Trigonal Sc3Al2AgSe8 from first principles

This crystal was derived from Sc5AgSe8 (F-43m) by replacing 40% of the Sc by Al in an ordered pattern.

How was it computed?
HSE06: hybrid DFT (our DFT code), gave the structure
r2SCAN: meta-GGA DFT (our DFT code), relaxed for itself
PET-MAD-S 1.6: machine-learned potential, relaxed for itself

Computing times, on virtual CPUs of a shared Intel Xeon server
Method | k-points | One run
HSE06 (our DFT code) | 2×2×2 | 1.7 min on 1 CPU
r2SCAN (our DFT code) | 4×4×4 | 95 s on 2 CPUs
SCAN+rVV10 (VASP) | 4×4×4 | not given
PET-MAD-S 1.6 | n/a | under 1 s on 1 CPU
One run is the wall time to compute the 14-atom cell from scratch, at fixed geometry with those k-points, plus any analysis of its bands, orbitals and charges, which differs between methods. Semilocal runs correct the energies, forces and stresses of HSE06 (our DFT code) for a coarse k-mesh, and a single run's time leaves them out.

The HSE06 k-mesh is coarse, which can put its gap about 0.05 eV off.

Where are the atoms?
The crystal is trigonal, R3m (No. 160, hexagonal axes), with a = 7.779 Å, c = 19.145 Å. Its sites are Al 3a (0, 0, 0.2503), 3a (0, 0, 0.6344); Sc 9b (0.5062, 0.0125, 0.1231); Se 9b (0.1749, 0.3497, 0.2104), 3a (0, 0, 0.3776), 9b (0.3629, 0.1814, 0.0405), 3a (0, 0, 0.8659); Ag 3a (0, 0, 0.9997). Sc has 6 Se at 2.61 to 2.79 Å; Ag has 4 Se at 2.56 to 2.57 Å.

What is known of its stability?
At 0 K, HSE06 finds no imaginary vibration at the zone centre.

What does the calculation predict?
Band gap (eV): HSE06 gives 1.14, r2SCAN gives 0.73
Formation energy (eV/atom): HSE06 gives −1.392, r2SCAN gives −1.398, PET-MAD-S 1.6 gives −1.395
Volume per atom (Å³): HSE06 gives 23.89, r2SCAN gives 23.88, PET-MAD-S 1.6 gives 23.84
Bulk modulus (GPa): PET-MAD-S 1.6 gives 64
Harmonic-mean electron mass (m_e): r2SCAN gives 0.258
Harmonic-mean hole mass (m_e): r2SCAN gives 0.46

In HSE06 the gap is direct. PBEsol in our DFT code disagrees on the band gap, giving 0.21 eV.